Relaxed structures: MnNiCl4

In MnNiCl4, one Ni atom in 4 was replaced by Li, Ga or Au. All runs used one cell of 24 atoms, in which the atoms and the lattice relaxed.

Li substituting for Ni in MnNiCl4 (Cmmm), 1 in 4, spin-polarized, relaxed in PBE (VASP):
{"group": "Immm", "cell": {"a": 8.247, "b": 8.437, "c": 14.425}, "sites": [["Cl", "4g", 0, 0.1882, 0], ["Cl", "4h", 0, 0.1989, 0.5], ["Cl", "8l", 0, 0.1984, 0.2456], ["Cl", "8m", 0.1883, 0.5, 0.3748], ["Cl", "8m", 0.1984, 0.5, 0.1305], ["Li", "2d", 0, 0.5, 0], ["Mn", "4i", 0, 0, 0.1255], ["Mn", "4i", 0, 0, 0.3743], ["Ni", "2b", 0, 0.5, 0.5], ["Ni", "4j", 0, 0.5, 0.2481]]}

Ga substituting for Ni in MnNiCl4 (Cmmm), 1 in 4, spin-polarized, relaxed in PBE (VASP):
{"group": "Immm", "cell": {"a": 8.412, "b": 8.523, "c": 14.402}, "sites": [["Cl", "4g", 0, 0.2009, 0], ["Cl", "4h", 0, 0.198, 0.5], ["Cl", "8l", 0, 0.1981, 0.2526], ["Cl", "8m", 0.1861, 0.5, 0.1256], ["Cl", "8m", 0.1899, 0.5, 0.3756], ["Ga", "2d", 0, 0.5, 0], ["Mn", "4i", 0, 0, 0.1304], ["Mn", "4i", 0, 0, 0.3769], ["Ni", "2b", 0, 0.5, 0.5], ["Ni", "4j", 0, 0.5, 0.2535]]}

Au substituting for Ni in MnNiCl4 (Cmmm), 1 in 4, spin-polarized, relaxed in PBE (VASP):
{"group": "Immm", "cell": {"a": 8.261, "b": 8.444, "c": 14.718}, "sites": [["Au", "2d", 0, 0.5, 0], ["Cl", "4g", 0, 0.1898, 0], ["Cl", "4h", 0, 0.1975, 0.5], ["Cl", "8l", 0, 0.2015, 0.2483], ["Cl", "8m", 0.1897, 0.5, 0.3769], ["Cl", "8m", 0.2002, 0.5, 0.137], ["Mn", "4i", 0, 0, 0.1261], ["Mn", "4i", 0, 0, 0.372], ["Ni", "2b", 0, 0.5, 0.5], ["Ni", "4j", 0, 0.5, 0.255]]}
